Computed properties of Fe4PtMn3 (C2/m)

Fe4PtMn3 was built from Fe4PtPd3 (C2/m; itself made from FePd by substitution) by replacing Pd by Mn.

Method
Structure relaxed by PBEsol in the program VASP. Also run on that structure: r2SCAN (VASP).

Computing times, on virtual CPUs of a shared Intel Xeon server
Method | k-points | One run
PBEsol (VASP) | 11×11×6 | not given
r2SCAN (VASP) | 11×11×6 | not given
PBEsol+DMFT (w2dynamics) | 10×10×10 | 14 min on 16 CPUs
One run is the wall time to compute the 8-atom cell from scratch, at fixed geometry with those k-points, plus any analysis of its bands, orbitals and charges, which differs between methods. DMFT's k-points and times are for primitive cells, which can have fewer atoms, and one run covers its bands and all the iterations of its loop.

The density of states is a broadened average over interpolated bands, and can be 20% or more from the value at the Fermi level itself. The spins were started parallel, and another order may lie lower.

Structure
The crystal is monoclinic (C2/m). Its primitive cell in JSON:
{"lattice_angstrom": [[4.0047, -1.7577, 0.0748], [4.0047, 1.7577, 0.0748], [-3.2139, 0.0, 6.2922]], "species": ["Fe", "Fe", "Fe", "Fe", "Mn", "Mn", "Mn", "Pt"], "fractional": [[0.755, 0.755, 0.8832], [0.245, 0.245, 0.1168], [0.7432, 0.7432, 0.3578], [0.2568, 0.2568, 0.6422], [0.0029, 0.0029, 0.7633], [0.5, 0.5, 0.0], [0.9971, 0.9971, 0.2367], [0.5, 0.5, 0.5]]}

Properties
Property | Method and value
Spin moment per atom (μB) | r2SCAN gives 2.53
Density of states at E_F (states/eV per atom) | r2SCAN gives 0.91

The machine-learned potential SevenNet-0 has no result, as it relaxes the crystal to another structure. Dynamical mean-field theory (PBEsol+DMFT in w2dynamics; U = 6.6 eV and J = 0.82 eV on Fe d; U = 6 eV and J = 0.76 eV on Mn d) describes the paramagnet at 600 K. Such results depend on U and J. The paramagnet is a metal whose quasiparticles are damped, so its mass enhancement is rough. It has a mass enhancement of 2.3 and unscreened d moments of up to 1.2 μB.